Relaxed structures: Mg3ZnO4

Biaxial strain was applied to Mg3ZnO4 in the (001) plane. Positive strain is tensile. Indices refer to the conventional cell of the ordered crystal (C2/m). On the cubic axes of the simpler crystal in which Mg and Zn aren't told apart, (001) is of the type {311}. The atoms and the rest of the lattice relaxed, so that the only stress is the imposed one.

Mg3ZnO4 (C2/m), +0.5% biaxial strain in the (001) plane, relaxed in PBE (VASP):
{"group": "C2/m", "cell": {"a": 10.061, "b": 3.037, "c": 5.214, "beta": 100.31}, "sites": [["Mg", "2b", 0, 0.5, 0], ["Mg", "4i", 0.2476, 0.5, 0.7485], ["O", "4i", 0.1259, 0, 0.8794], ["O", "4i", 0.1288, 0.5, 0.3711], ["Zn", "2c", 0, 0, 0.5]]}

Mg3ZnO4 (C2/m), +1% biaxial strain in the (001) plane, relaxed in PBE (VASP):
{"group": "C2/m", "cell": {"a": 10.111, "b": 3.052, "c": 5.201, "beta": 100.55}, "sites": [["Mg", "2b", 0, 0.5, 0], ["Mg", "4i", 0.2477, 0.5, 0.7483], ["O", "4i", 0.1258, 0, 0.8789], ["O", "4i", 0.1289, 0.5, 0.3708], ["Zn", "2c", 0, 0, 0.5]]}

Mg3ZnO4 (C2/m), +1.5% biaxial strain in the (001) plane, relaxed in PBE (VASP):
{"group": "C2/m", "cell": {"a": 10.161, "b": 3.068, "c": 5.189, "beta": 100.8}, "sites": [["Mg", "2b", 0, 0.5, 0], ["Mg", "4i", 0.2478, 0.5, 0.7482], ["O", "4i", 0.1257, 0, 0.8783], ["O", "4i", 0.129, 0.5, 0.3704], ["Zn", "2c", 0, 0, 0.5]]}

Mg3ZnO4 (C2/m), +1.5% biaxial strain in the (001) plane, other dimensions held, relaxed in PBE (VASP):
{"group": "C2/m", "cell": {"a": 10.161, "b": 3.068, "c": 5.23, "beta": 100.23}, "sites": [["Mg", "2b", 0, 0.5, 0], ["Mg", "4i", 0.2477, 0.5, 0.7483], ["O", "4i", 0.1258, 0, 0.879], ["O", "4i", 0.1288, 0.5, 0.3712], ["Zn", "2c", 0, 0, 0.5]]}
